Relaxed structures: MnIrCoPb

In MnIrCoPb, a fraction x of the Pb atoms was replaced by Si. Every composition used one cell of 12 atoms with 3 of these sites, and the atoms and the lattice relaxed.

MnIrCoPb (Imm2), spin-polarized, relaxed in PBEsol:
{"group": "Imm2", "cell": {"a": 4.385, "b": 4.39, "c": 6.221}, "sites": [["Co", "2b", 0, 0.5, 0.7498], ["Ir", "2b", 0, 0.5, 0.2503], ["Mn", "2a", 0, 0, 0.0001], ["Pb", "2a", 0, 0, 0.4999]]}

MnIrCoPb (Imm2), spin-polarized, relaxed in r2SCAN:
{"group": "Imm2", "cell": {"a": 4.438, "b": 4.444, "c": 6.287}, "sites": [["Co", "2b", 0, 0.5, 0.2504], ["Ir", "2b", 0, 0.5, 0.7496], ["Mn", "2a", 0, 0, 0.9999], ["Pb", "2a", 0, 0, 0.5001]]}

MnIrCoPb (Imm2), spin-polarized, relaxed in HSE06:
{"group": "Imm2", "cell": {"a": 4.49, "b": 4.49, "c": 6.343}, "sites": [["Co", "2b", 0, 0.5, 0.75], ["Ir", "2b", 0, 0.5, 0.2501], ["Mn", "2a", 0, 0, 0], ["Pb", "2a", 0, 0, 0.4999]]}

Mn3Ir3Co3Pb2Si (Imm2), spin-polarized, relaxed in r2SCAN:
{"group": "Imm2", "cell": {"a": 4.28, "b": 12.932, "c": 6.261}, "sites": [["Co", "2b", 0, 0.5, 0.2228], ["Co", "4d", 0, 0.1558, 0.2672], ["Ir", "2b", 0, 0.5, 0.7825], ["Ir", "4d", 0, 0.1528, 0.7288], ["Mn", "2a", 0, 0, 0.0056], ["Mn", "4d", 0, 0.3318, 0.9986], ["Pb", "4d", 0, 0.3352, 0.5014], ["Si", "2a", 0, 0, 0.4971]]}

Mn3Ir3Co3Pb2Si (Imm2), spin-polarized, relaxed in HSE06:
{"group": "Imm2", "cell": {"a": 4.336, "b": 13.067, "c": 6.282}, "sites": [["Co", "2b", 0, 0.5, 0.2254], ["Co", "4d", 0, 0.1561, 0.2658], ["Ir", "2b", 0, 0.5, 0.7819], ["Ir", "4d", 0, 0.1525, 0.7291], ["Mn", "2a", 0, 0, 0.0047], ["Mn", "4d", 0, 0.3314, 0.9989], ["Pb", "4d", 0, 0.335, 0.5009], ["Si", "2a", 0, 0, 0.4984]]}

Mn3Ir3Co3Pb2Si (Imm2), spin-polarized, relaxed in HSE12s:
{"group": "Imm2", "cell": {"a": 4.379, "b": 13.167, "c": 6.353}, "sites": [["Co", "2b", 0, 0.5, 0.2235], ["Co", "4d", 0, 0.1557, 0.2668], ["Ir", "2b", 0, 0.5, 0.7838], ["Ir", "4d", 0, 0.1513, 0.7278], ["Mn", "2a", 0, 0, 0.0054], ["Mn", "4d", 0, 0.3301, 0.9994], ["Pb", "4d", 0, 0.3352, 0.5004], ["Si", "2a", 0, 0, 0.4987]]}

Mn3Ir3Co3PbSi2 (Imm2), spin-polarized, relaxed in PBEsol:
{"group": "Imm2", "cell": {"a": 3.931, "b": 11.831, "c": 6.649}, "sites": [["Co", "2a", 0, 0, 0.7134], ["Co", "4d", 0, 0.3317, 0.7817], ["Ir", "2a", 0, 0, 0.2956], ["Ir", "4d", 0, 0.3256, 0.2201], ["Mn", "2b", 0, 0.5, 0.0077], ["Mn", "4d", 0, 0.1599, 0.9929], ["Pb", "2b", 0, 0.5, 0.5004], ["Si", "4d", 0, 0.1781, 0.4968]]}

MnIrCoSi (Imm2), spin-polarized, relaxed in PBEsol:
{"group": "Imm2", "cell": {"a": 4.092, "b": 4.095, "c": 5.796}, "sites": [["Co", "2b", 0, 0.5, 0.7499], ["Ir", "2b", 0, 0.5, 0.2502], ["Mn", "2a", 0, 0, 0.0001], ["Si", "2a", 0, 0, 0.4998]]}

MnIrCoSi (Imm2), spin-polarized, relaxed in r2SCAN:
{"group": "Imm2", "cell": {"a": 4.116, "b": 4.12, "c": 5.83}, "sites": [["Co", "2b", 0, 0.5, 0.75], ["Ir", "2b", 0, 0.5, 0.2502], ["Mn", "2a", 0, 0, 0.0001], ["Si", "2a", 0, 0, 0.4998]]}

MnIrCoSi (Imm2), spin-polarized, relaxed in HSE06:
{"group": "Imm2", "cell": {"a": 4.136, "b": 4.139, "c": 5.856}, "sites": [["Co", "2b", 0, 0.5, 0.2501], ["Ir", "2b", 0, 0.5, 0.7499], ["Mn", "2a", 0, 0, 0], ["Si", "2a", 0, 0, 0.5]]}

MnIrCoSi (Imm2), spin-polarized, relaxed in HSE12s:
{"group": "Imm2", "cell": {"a": 4.167, "b": 4.168, "c": 5.902}, "sites": [["Co", "2b", 0, 0.5, 0.7499], ["Ir", "2b", 0, 0.5, 0.2502], ["Mn", "2a", 0, 0, 0], ["Si", "2a", 0, 0, 0.4999]]}
